Relaxed structures from a DFT study of P on Ga's site in GaAs (F-43m); neutral

They can include metastable forms, forms that only their symmetry keeps from distorting, and reference structures, such as a clean host or a free molecule. Many lattices were held, and may come from another functional.

A supercell with the defect (32 As, 31 Ga and 1 P atoms), relaxed in r2SCAN:
64
Lattice="0 11.3437 0 -11.3437 0 0 0 0 11.3437" pbc="T T T"
Ga -2.846 2.841 0.009
Ga -5.671 5.667 0.001
Ga 0 5.666 0.001
Ga -8.497 8.492 0.008
Ga -5.671 11.338 0.001
P 0 11.34 0
As -9.896 1.443 1.449
As -4.257 1.413 1.42
As -7.087 4.251 1.419
As -1.418 4.251 1.42
As -9.925 7.081 1.419
As -4.256 7.082 1.42
As -7.086 9.919 1.42
As -1.447 9.891 1.448
Ga -2.846 0.001 2.847
Ga -5.675 2.832 2.838
Ga -0.007 2.841 2.847
Ga -8.506 5.663 2.838
Ga -2.837 5.67 2.838
Ga -11.336 8.492 2.847
Ga -5.668 8.501 2.838
Ga -8.497 11.331 2.847
As -7.087 1.413 4.257
As -1.418 1.412 4.258
As -4.253 4.247 4.254
As -9.925 4.25 4.257
As -7.09 7.084 4.254
As -1.418 7.082 4.257
As -9.925 9.919 4.258
As -4.256 9.919 4.257
Ga -8.506 2.832 5.67
Ga -2.837 2.832 5.676
Ga -5.671 5.666 5.673
Ga 0 5.667 5.673
Ga -8.506 8.501 5.676
Ga -2.837 8.501 5.67
Ga -5.671 11.338 5.673
Ga 0 11.338 5.673
As -9.924 1.412 7.088
As -4.256 1.413 7.088
As -7.09 4.247 7.091
As -1.418 4.251 7.088
As -9.925 7.082 7.088
As -4.253 7.084 7.091
As -7.087 9.919 7.088
As -1.418 9.919 7.088
Ga -8.497 0.001 8.499
Ga -11.336 2.841 8.498
Ga -5.668 2.832 8.507
Ga -8.506 5.67 8.507
Ga -2.837 5.663 8.507
Ga -5.675 8.501 8.507
Ga -0.007 8.492 8.499
Ga -2.846 11.331 8.499
As -7.086 1.413 9.926
As -1.448 1.444 9.896
As -9.925 4.252 9.926
As -4.256 4.251 9.926
As -7.087 7.082 9.926
As -1.418 7.081 9.926
As -9.896 9.891 9.897
As -4.256 9.919 9.926
Ga -8.497 2.841 11.337
Ga -2.846 8.492 11.338

A supercell with the defect (108 As, 107 Ga and 1 P atoms), relaxed in r2SCAN:
216
Lattice="0 17.0155 0 -17.0155 0 0 0 0 17.0155" pbc="T T T"
Ga -14.186 2.83 0.019
Ga -8.511 2.837 0.002
Ga -2.872 2.867 0.005
Ga -11.342 5.674 0.004
Ga -0.003 5.672 0.003
Ga -14.178 8.505 0.002
Ga -8.503 8.512 -0.001
Ga -2.838 8.506 0
Ga -14.149 14.144 0.005
Ga -8.509 14.178 0
Ga -11.343 17.013 0.003
As -9.928 1.417 1.421
As -4.268 1.428 1.415
As -12.76 4.255 1.423
As -7.094 4.259 1.418
As -1.421 4.255 1.421
As -15.598 7.088 1.421
As -9.922 7.094 1.419
As -4.257 7.092 1.42
As -12.757 9.922 1.418
As -7.083 9.932 1.416
As -1.418 9.924 1.418
As -15.587 12.748 1.415
As -9.924 12.759 1.42
As -4.237 12.779 1.407
As -12.761 15.594 1.421
As -7.092 15.598 1.418
As -1.398 15.618 1.398
As -15.567 1.448 1.518
Ga -8.509 0 2.838
Ga -2.826 0.037 2.826
Ga -11.341 2.838 2.84
Ga -5.681 2.843 2.841
Ga -14.177 5.675 2.84
Ga -8.507 5.677 2.838
Ga -2.839 5.675 2.839
Ga -11.339 8.509 2.838
Ga -5.668 8.515 2.835
Ga 0 8.506 2.838
Ga -14.173 11.334 2.841
Ga -8.501 11.347 2.835
Ga -2.829 11.353 2.829
Ga -16.978 14.19 2.826
Ga -11.34 14.177 2.839
Ga -5.663 14.186 2.829
Ga -0.005 2.867 2.872
Ga -14.149 17.011 2.872
As -4.249 9.935 4.249
As -7.081 12.767 4.249
As -1.407 12.779 4.237
As -4.237 15.608 4.237
As -12.743 1.423 4.276
As -7.094 1.419 4.257
As -1.415 1.428 4.268
As -15.593 4.273 4.276
As -9.923 4.258 4.256
As -4.257 4.256 4.257
As -12.758 7.092 4.256
As -7.087 7.095 4.253
As -1.42 7.092 4.257
As -15.596 9.922 4.257
As -9.92 9.928 4.253
As -12.759 12.759 4.257
As -15.587 15.6 4.268
As -9.924 15.596 4.257
Ga -17.013 0.002 5.68
Ga -11.329 0.002 5.684
Ga -5.665 0.004 5.665
Ga -14.177 2.839 5.678
Ga -8.509 2.838 5.676
Ga -2.841 2.843 5.681
Ga -17.013 5.686 5.684
Ga -11.343 5.672 5.675
Ga -5.673 5.677 5.673
Ga -14.177 8.506 5.676
Ga -8.506 8.51 5.672
Ga -2.835 8.515 5.668
Ga -11.338 11.343 5.673
Ga -5.667 11.348 5.667
Ga -17.012 11.351 5.665
Ga -14.173 14.174 5.681
Ga -8.501 14.18 5.668
Ga -2.829 14.186 5.663
As -15.596 1.42 7.095
As -9.922 1.421 7.1
As -4.257 1.419 7.094
As -12.761 4.255 7.096
As -7.09 4.258 7.09
As -1.418 4.259 7.094
As -15.595 7.093 7.1
As -9.925 7.091 7.091
As -4.253 7.095 7.087
As -12.758 9.925 7.09
As -7.086 9.929 7.086
As -1.416 9.932 7.083
As -15.596 12.759 7.094
As -9.92 12.762 7.087
As -4.249 12.767 7.081
As -12.757 15.597 7.094
As -7.083 15.599 7.083
As -1.418 15.598 7.092
Ga -8.503 0.001 8.503
Ga -2.838 0 8.509
Ga -11.346 2.835 8.514
Ga -5.676 2.838 8.509
Ga -0.002 2.837 8.511
Ga -14.18 5.669 8.514
Ga -8.51 5.672 8.51
Ga -2.838 5.677 8.507
Ga -11.344 8.505 8.51
Ga -5.672 8.51 8.506
Ga 0.001 8.512 8.503
Ga -14.177 11.339 8.509
Ga -8.506 11.343 8.506
Ga -2.835 11.347 8.501
Ga -11.339 14.178 8.507
Ga -5.668 14.18 8.501
Ga 0 14.178 8.509
Ga -14.178 17.013 8.511
As -12.766 1.416 9.932
As -7.1 1.421 9.922
As -1.421 1.417 9.928
As -15.599 4.249 9.932
As -9.93 4.254 9.93
As -4.256 4.258 9.924
As -12.762 7.086 9.93
As -7.091 7.091 9.925
As -1.419 7.094 9.922
As -15.595 9.916 9.922
As -9.925 9.925 9.925
As -4.253 9.928 9.92
As -12.758 12.759 9.924
As -7.087 12.762 9.92
As -1.42 12.759 9.924
As -15.598 15.595 9.928
As -9.922 15.596 9.922
As -4.257 15.596 9.924
Ga -5.684 0.002 11.329
Ga -8.514 2.835 11.346
Ga -2.84 2.838 11.341
Ga -11.347 5.668 11.347
Ga -5.675 5.672 11.343
Ga -0.004 5.674 11.342
Ga -14.18 8.501 11.346
Ga -8.51 8.505 11.344
Ga -2.838 8.509 11.339
Ga -17.013 11.332 11.329
Ga -11.343 11.34 11.343
Ga -5.673 11.343 11.338
Ga -14.177 14.175 11.341
Ga -8.507 14.178 11.339
Ga -2.839 14.177 11.34
Ga -11.342 17.012 11.342
Ga -0.003 17.013 11.343
Ga -14.187 2.829 11.355
As -4.276 1.423 12.743
As -15.593 12.74 12.743
As -15.608 1.407 12.776
As -9.932 1.416 12.766
As -12.767 4.248 12.767
As -7.096 4.255 12.761
As -1.423 4.255 12.76
As -15.599 7.083 12.766
As -9.93 7.086 12.762
As -4.256 7.092 12.758
As -12.761 9.919 12.761
As -7.09 9.925 12.758
As -1.418 9.922 12.757
As -9.923 12.759 12.758
As -4.257 12.759 12.759
As -12.76 15.593 12.76
As -7.094 15.597 12.757
As -1.421 15.594 12.761
Ga -0.005 14.144 14.149
Ga -2.872 17.011 14.149
Ga -11.355 2.829 14.187
Ga -5.678 2.839 14.177
Ga -0.019 2.83 14.186
Ga -14.187 5.661 14.187
Ga -8.514 5.669 14.18
Ga -2.84 5.675 14.177
Ga -11.346 8.501 14.18
Ga -5.676 8.506 14.177
Ga -0.002 8.505 14.178
Ga -14.177 11.337 14.177
Ga -8.509 11.339 14.177
Ga -2.841 11.334 14.173
Ga -11.341 14.175 14.177
Ga -5.681 14.174 14.173
Ga -14.186 16.997 14.186
Ga -8.511 17.013 14.178
As -12.776 1.407 15.608
As -7.095 1.42 15.596
As -1.518 1.448 15.567
As -15.608 4.239 15.608
As -9.932 4.249 15.599
As -4.276 4.273 15.593
As -12.766 7.083 15.599
As -7.1 7.093 15.595
As -1.421 7.088 15.598
As -15.596 9.92 15.596
As -9.922 9.916 15.595
As -4.257 9.922 15.596
As -12.743 12.74 15.593
As -1.415 12.748 15.587
As -7.094 12.759 15.596
As -15.567 15.497 15.567
As -9.928 15.595 15.598
As -4.268 15.6 15.587
P -16.99 0.026 16.99
Ga -5.68 0.002 17.013
Ga -5.684 5.686 17.013
Ga -17.013 11.335 17.013
Ga -11.329 11.332 17.013
Ga -5.665 11.351 17.012
Ga -2.826 14.19 16.978

A supercell with the defect (32 As, 31 Ga and 1 P atoms), relaxed in HSE06 with r2SCAN's correction to the forces for the k-mesh:
64
Lattice="0 11.3332 0 -11.3332 0 0 0 0 11.3332" pbc="T T T"
Ga -5.667 0 0
P 0 0 0
Ga -2.843 2.842 0.007
Ga -5.667 5.666 0
Ga 0 5.666 0
Ga -8.491 8.49 0.007
As -9.89 1.443 1.442
As -4.252 1.417 1.417
As -7.081 4.252 1.417
As -1.417 4.253 1.417
As -9.916 7.081 1.417
As -4.252 7.082 1.417
As -7.08 9.916 1.417
As -1.442 9.891 1.442
Ga -2.843 0.006 2.843
Ga -5.67 2.834 2.835
Ga -0.007 2.842 2.843
Ga -8.499 5.663 2.835
Ga -2.835 5.669 2.835
Ga -11.327 8.49 2.843
Ga -5.664 8.498 2.835
Ga -8.491 11.326 2.843
As -4.249 4.25 4.249
As -7.084 7.084 4.249
As -7.081 1.418 4.252
As -1.417 1.417 4.252
As -9.916 4.252 4.252
As -1.417 7.082 4.252
As -9.916 9.916 4.252
As -4.252 9.916 4.252
Ga -5.667 0 5.667
Ga 0 0 5.667
Ga -8.499 2.834 5.664
Ga -2.835 2.834 5.67
Ga -5.667 5.666 5.667
Ga 0 5.666 5.667
Ga -8.499 8.498 5.67
Ga -2.835 8.498 5.664
As -9.916 1.417 7.08
As -4.252 1.418 7.081
As -7.084 4.25 7.084
As -1.417 4.252 7.081
As -9.916 7.082 7.081
As -4.249 7.084 7.084
As -7.081 9.916 7.081
As -1.417 9.916 7.08
Ga -8.491 0.006 8.491
Ga -11.327 2.842 8.491
Ga -5.664 2.834 8.499
Ga -8.499 5.669 8.499
Ga -2.835 5.663 8.499
Ga -5.67 8.498 8.499
Ga -0.007 8.49 8.491
Ga -2.843 11.326 8.491
As -7.08 1.417 9.916
As -1.442 1.443 9.89
As -9.916 4.253 9.916
As -4.252 4.252 9.916
As -7.081 7.082 9.916
As -1.417 7.081 9.916
As -9.89 9.891 9.89
As -4.252 9.916 9.916
Ga -8.491 2.842 11.327
Ga -2.843 8.49 11.327

A supercell with the defect (32 As, 31 Ga and 1 P atoms), relaxed in PBEsol with r2SCAN's correction to the forces for the k-mesh:
64
Lattice="0 11.3667 0 -11.3667 0 0 0 0 11.3667" pbc="T T T"
Ga -5.684 0 0
P 0 0 0
Ga -2.849 2.849 0.012
Ga -5.684 5.683 0
Ga 0 5.683 0
Ga -8.518 8.517 0.012
As -9.932 1.434 1.434
As -4.268 1.422 1.422
As -7.105 4.262 1.421
As -1.422 4.268 1.422
As -9.944 7.099 1.422
As -4.261 7.106 1.421
As -7.098 9.945 1.422
As -1.433 9.933 1.434
Ga -2.849 0.011 2.849
Ga -5.689 2.844 2.844
Ga -0.012 2.849 2.849
Ga -8.523 5.678 2.844
Ga -2.844 5.688 2.844
Ga -11.355 8.517 2.849
Ga -5.679 8.522 2.844
Ga -8.518 11.355 2.849
As -7.105 1.421 4.261
As -1.422 1.422 4.268
As -9.945 4.262 4.261
As -4.261 4.262 4.261
As -7.104 7.105 4.261
As -1.421 7.106 4.261
As -9.944 9.945 4.268
As -4.261 9.946 4.261
Ga -5.684 0 5.684
Ga 0 0 5.684
Ga -8.523 2.844 5.679
Ga -2.844 2.844 5.689
Ga -5.684 5.683 5.684
Ga 0 5.683 5.684
Ga -8.523 8.522 5.689
Ga -2.844 8.522 5.679
As -9.944 1.422 7.098
As -4.261 1.421 7.105
As -7.104 4.262 7.104
As -1.421 4.262 7.105
As -9.945 7.106 7.105
As -4.261 7.105 7.104
As -7.105 9.946 7.105
As -1.422 9.945 7.098
Ga -8.518 0.011 8.518
Ga -11.355 2.849 8.518
Ga -5.679 2.844 8.523
Ga -8.523 5.688 8.523
Ga -2.844 5.678 8.523
Ga -5.689 8.522 8.523
Ga -0.012 8.517 8.518
Ga -2.849 11.355 8.518
As -7.098 1.422 9.944
As -1.433 1.434 9.932
As -9.944 4.268 9.944
As -4.261 4.262 9.945
As -7.105 7.106 9.945
As -1.422 7.099 9.944
As -9.932 9.933 9.932
As -4.268 9.945 9.944
Ga -8.518 2.849 11.355
Ga -2.849 8.517 11.355
